BaCaMg4P4 (Cmmm)

BaCaMg4P4 was derived from BaMg2Bi2 (I4/mmm) by replacing 50% of the Ba by Ca in an ordered pattern, then replacing Bi by P.

VASP relaxed the cell in HSE06, with PBE PAW potentials (Mg, P, Ca_sv, Ba_sv_GW), a 520 eV cutoff, Gaussian smearing of 0.1 eV, 25% exact exchange screened at 0.2 1/Å, and energies, forces and stresses corrected to twice the k-points along each axis by r2SCAN's change. A copy was also relaxed with r2SCAN (VASP), the machine-learned potential PET-OMAD-S and PBEsol (VASP).

Computing times, on virtual CPUs of a shared Intel Xeon server
Method | k-points | One run
HSE06 (VASP) | 3×3×3 | 4 min on 12 CPUs
PBEsol (VASP) | 5×6×6 | 3.9 min on 1 CPU
r2SCAN (VASP) | 5×6×6 | 4 min on 2 CPUs
LAK (VASP) | 5×6×6 | 23 min on 1 CPU
PET-OMAD-S | n/a | under 1 s on 1 CPU
One run is the wall time to compute the 10-atom cell from scratch, at fixed geometry with those k-points, plus any analysis of its bands, orbitals and charges, which differs between methods. Semilocal runs correct the energies, forces and stresses of HSE06 (VASP) for a coarse k-mesh, and a single run's time leaves them out.

A machine-learned potential finds that this structure, once disturbed, distorts and gains at least 45 meV per atom. The formation energy's elemental references include orthorhombic P. The HSE06 k-mesh is coarse, which can put its gap about 0.05 eV off.

Property | Method and value
Band gap (eV) | HSE06 gives 1.22, r2SCAN gives 0.99, PBEsol gives 0.41
Formation energy (eV/atom) | HSE06 gives −0.924, r2SCAN gives −0.987, PET-OMAD-S gives −0.826, PBEsol gives −0.832
Volume per atom (Å³) | HSE06 gives 22.68, r2SCAN gives 22.82, PET-OMAD-S gives 22.21, PBEsol gives 22.15
Harmonic-mean electron mass (m_e) | r2SCAN gives 0.311, PBEsol gives 0.279

In HSE06 the gap is indirect.

At 0 K, PET-OMAD-S finds almost no stiffness against one strain.

The crystal is orthorhombic (Cmmm). Its primitive cell in POSCAR format:
BaCaMg4P4
1.0
-4.1526 4.1526 0
-4.158 -4.158 0
2.079 2.079 6.569
Mg Ca Ba P
4 1 1 4
Direct
0.7495 0.5 0.5
0.2505 0 0.5
0.7495 0 0.5
0.2505 0.5 0.5
0 0 0
0.5 0.5 0
0 0.3646 0.7292
0.5 0.8653 0.7307
0.5 0.1347 0.2693
0 0.6354 0.2708